Computed properties of HfTi2Fe2OsAl6 (Cm)

HfTi2Fe2OsAl6 was modelled from TiRuAl2 (F-43m) by replacing 33.3% of the Ti by Hf in an ordered pattern, then replacing Ru by Os, then replacing 66.7% of the Os by Fe in an ordered pattern.

r2SCAN: meta-GGA DFT (our DFT code), gave the structure
HSE06: hybrid DFT (VASP), at the r2SCAN geometry
PBEsol: plane-wave DFT (our DFT code), relaxed for itself

Computing times, on virtual CPUs of a shared AMD EPYC server
Method | k-points | One run
r2SCAN (our DFT code) | 6×6×6 | 2.7 min on 1 CPU
PBEsol (our DFT code) | 6×6×6 | 1.7 min on 1 CPU
HSE06 (VASP) | 3×3×3 | not given
HISS (our DFT code) | 4×4×4 | 1.7 min on 2 CPUs
One run is the wall time to compute the 12-atom cell from scratch, at fixed geometry with those k-points, plus any analysis of its bands, orbitals and charges, which differs between methods. Semilocal runs correct the energies, forces and stresses of HISS (our DFT code) for a coarse k-mesh, and a single run's time leaves them out.

The properties listed below are for a state with no moment on Fe. Spin-orbit coupling is left out of the properties listed below, though the crystal holds Os.

data_HfTi2Fe2OsAl6
_symmetry_space_group_name_H-M 'Cm'
_symmetry_Int_Tables_number 8
_cell_length_a 14.268
_cell_length_b 4.297
_cell_length_c 6.103
_cell_angle_alpha 90
_cell_angle_beta 115.23
_cell_angle_gamma 90
loop_
_atom_site_label
_atom_site_fract_x
_atom_site_fract_y
_atom_site_fract_z
Al1 0.9971 0 0.5036
Al2 0.338 0 0.8406
Al3 0.6629 0 0.1511
Al4 0.5073 0 0.2746
Al5 0.8226 0 0.5604
Al6 0.1715 0 0.9184
Hf1 0.9949 0 0.9883
Ti1 0.3373 0 0.3319
Ti2 0.6693 0 0.6836
Fe1 0.5008 0 0.7372
Fe2 0.8291 0 0.0866
Os1 0.1694 0 0.4238

Property | r2SCAN | HSE06 | PBEsol
Band gap (eV) | 0.62 | 0.80 | 0.49
Formation energy (eV/atom) | −0.359 | n/a | −0.405
Volume per atom (Å³) | 14.10 | n/a | 13.98
Bulk modulus (GPa) | n/a | n/a | 165

In r2SCAN the gap is nearly direct in this ordered cell; the valence edge is mainly Fe d and Al p.

At 0 K, r2SCAN finds no imaginary vibration at the zone centre, though the machine-learned potential MACE-MPA-0 finds a vibration that is very soft or unstable. Its r2SCAN energy of mixing from HfTi2Os3Al6 and HfTi2Fe3Al6 in the Imm2 structure is −4 meV/atom.